Relaxed structures: Nb2O5

In Nb2O5, one Nb atom in 8 was replaced by Se or Y. All runs used one cell of 28 atoms, in which the atoms and the lattice relaxed.

Nb2O5 (C2/m), relaxed in r2SCAN+SOC:
{"group": "C2/m", "cell": {"a": 8.342, "b": 6.782, "c": 5.485, "beta": 128.39}, "sites": [["Nb", "4i", 0.2234, 0.5, 0.6282], ["O", "2a", 0, 0, 0], ["O", "4f", 0.25, 0.25, 0.5], ["O", "4i", 0.0871, 0.5, 0.7875]]}

Nb2O5 (C2/m), relaxed in LC-ωPBE:
{"group": "C2/m", "cell": {"a": 8.379, "b": 6.671, "c": 5.658, "beta": 129.19}, "sites": [["Nb", "4i", 0.2251, 0.5, 0.6312], ["O", "2a", 0, 0, 0], ["O", "4f", 0.25, 0.25, 0.5], ["O", "4i", 0.0886, 0.5, 0.7774]]}

Y substituting for Nb in Nb2O5 (C2/m), 1 in 8, relaxed in HSE06 (doubtful: two programs disagree under PBEsol):
28
Lattice="-0.515 0 -9.0956 4.3734 -6.6145 -4.755 -4.3734 -6.6145 4.755" pbc="T T T"
O 2.314 -6.958 -11.852
Y 2.311 -6.958 -9.616
O -0.619 -10.521 -8.968
O -0.619 -3.395 -8.968
O 1.634 -8.81 -8.818
O 1.634 -5.106 -8.818
Nb 1.113 -10.442 -8.261
Nb 1.113 -3.474 -8.261
O -1.418 -6.958 -6.992
O 0.767 -10.457 -6.443
O 0.767 -3.46 -6.443
Nb -2.127 -6.958 -5.327
O 2.067 -8.486 -5.143
O 2.067 -5.43 -5.143
O -2.589 -8.572 -4.47
O -0.313 -6.958 -4.489
O -2.589 -5.344 -4.47
Nb 1.501 -6.958 -4.313
O -1.219 -9.945 -2.469
O -1.219 -3.971 -2.469
O 1.398 -6.958 -2.334
Nb -1.775 -10.183 -0.818
Nb -1.775 -3.733 -0.818
O -2.09 -8.576 0.134
O -4.34 -6.958 0.145
O -2.09 -5.341 0.134
Nb -2.7 -6.958 0.921
O -3.301 -6.958 2.69

Y substituting for Nb in Nb2O5 (C2/m), 1 in 8, relaxed in PBEsol (doubtful: two programs disagree under PBEsol):
28
Lattice="-0.4842 0 -9.1035 4.3736 -6.6417 -4.7734 -4.3736 -6.6417 4.7734" pbc="T T T"
O 2.363 -6.987 -11.86
Y 2.327 -6.987 -9.627
O -0.581 -10.565 -8.986
O -0.581 -3.408 -8.986
O 1.666 -8.836 -8.827
O 1.666 -5.138 -8.827
Nb 1.162 -10.482 -8.259
Nb 1.162 -3.492 -8.259
O -1.392 -6.987 -7.01
O 0.765 -10.473 -6.436
O 0.765 -3.501 -6.436
Nb -2.111 -6.987 -5.325
O 2.091 -8.519 -5.164
O 2.091 -5.455 -5.164
O -2.571 -8.607 -4.471
O -0.299 -6.987 -4.492
O -2.571 -5.367 -4.471
Nb 1.529 -6.987 -4.322
O -1.227 -9.961 -2.486
O -1.227 -4.012 -2.486
O 1.397 -6.987 -2.336
Nb -1.773 -10.224 -0.808
Nb -1.773 -3.75 -0.808
O -4.33 -6.987 0.127
O -2.09 -8.62 0.151
O -2.09 -5.354 0.151
Nb -2.685 -6.987 0.937
O -3.323 -6.987 2.703

Y substituting for Nb in Nb2O5 (C2/m), 1 in 8, relaxed in r2SCAN (doubtful: two programs disagree under PBEsol):
28
Lattice="-0.7746 0 -8.9048 4.1613 -6.7337 -4.5184 -4.1613 -6.7337 4.5184" pbc="T T T"
O 1.955 -7.084 -11.552
Y 1.95 -7.084 -9.303
O -0.924 -10.735 -8.714
O -0.924 -3.432 -8.714
O 1.32 -8.988 -8.578
O 1.32 -5.179 -8.578
Nb 0.815 -10.639 -8.028
Nb 0.815 -3.528 -8.028
O -1.523 -7.084 -6.939
O 0.534 -10.673 -6.183
O 0.534 -3.494 -6.183
Nb -2.216 -7.084 -5.269
O 1.898 -8.617 -5.054
O 1.898 -5.55 -5.054
O -2.668 -8.744 -4.459
O -2.668 -5.423 -4.459
O -0.458 -7.084 -4.337
Nb 1.374 -7.084 -4.193
O -1.207 -10.156 -2.514
O -1.207 -4.011 -2.514
O 1.279 -7.084 -2.201
Nb -1.774 -10.375 -0.86
Nb -1.774 -3.793 -0.86
O -2.016 -8.711 0.049
O -4.277 -7.084 0.014
O -2.016 -5.456 0.049
Nb -2.634 -7.084 0.809
O -3.183 -7.084 2.598

Y substituting for Nb in Nb2O5 (C2/m), 1 in 8, relaxed in r2SCAN+SOC:
28
Lattice="-0.7703 0 -8.9082 4.1645 -6.7323 -4.5224 -4.1645 -6.7323 4.5224" pbc="T T T"
O 1.961 -7.082 -11.557
Y 1.955 -7.082 -9.309
O -0.919 -10.733 -8.719
O -0.919 -3.432 -8.719
O 1.326 -8.986 -8.582
O 1.326 -5.178 -8.582
Nb 0.82 -10.637 -8.032
Nb 0.82 -3.527 -8.032
O -1.522 -7.082 -6.94
O 0.537 -10.67 -6.187
O 0.537 -3.494 -6.187
Nb -2.215 -7.082 -5.27
O 1.901 -8.616 -5.056
O 1.901 -5.548 -5.056
O -2.667 -8.742 -4.459
O -2.667 -5.423 -4.459
O -0.455 -7.082 -4.34
Nb 1.376 -7.082 -4.195
O -1.208 -10.153 -2.513
O -1.208 -4.012 -2.513
O 1.281 -7.082 -2.203
Nb -1.773 -10.372 -0.859
Nb -1.773 -3.792 -0.859
O -4.278 -7.082 0.015
O -2.018 -8.71 0.051
O -2.018 -5.454 0.051
Nb -2.635 -7.082 0.811
O -3.185 -7.082 2.6

Y substituting for Nb in Nb2O5 (C2/m), 1 in 8, relaxed in LC-ωPBE:
28
Lattice="-0.6216 0 -8.9899 4.2923 -6.6362 -4.6438 -4.2923 -6.6362 4.6438" pbc="T T T"
O 2.154 -6.981 -11.696
Y 2.17 -6.981 -9.459
O -0.747 -10.571 -8.832
O -0.747 -3.391 -8.832
O 1.504 -8.859 -8.694
O 1.504 -5.103 -8.694
Nb 0.977 -10.485 -8.148
Nb 0.977 -3.477 -8.148
O -1.464 -6.981 -6.936
O 0.685 -10.512 -6.328
O 0.685 -3.45 -6.328
Nb -2.158 -6.981 -5.29
O 1.992 -8.504 -5.086
O 1.992 -5.458 -5.086
O -2.623 -8.606 -4.453
O -2.623 -5.356 -4.453
O -0.37 -6.981 -4.408
Nb 1.44 -6.981 -4.253
O -1.209 -9.995 -2.464
O -1.209 -3.967 -2.464
O 1.363 -6.981 -2.274
Nb -1.774 -10.219 -0.836
Nb -1.774 -3.743 -0.836
O -2.06 -8.595 0.099
O -4.311 -6.981 0.092
O -2.06 -5.367 0.099
Nb -2.686 -6.981 0.868
O -3.244 -6.981 2.635
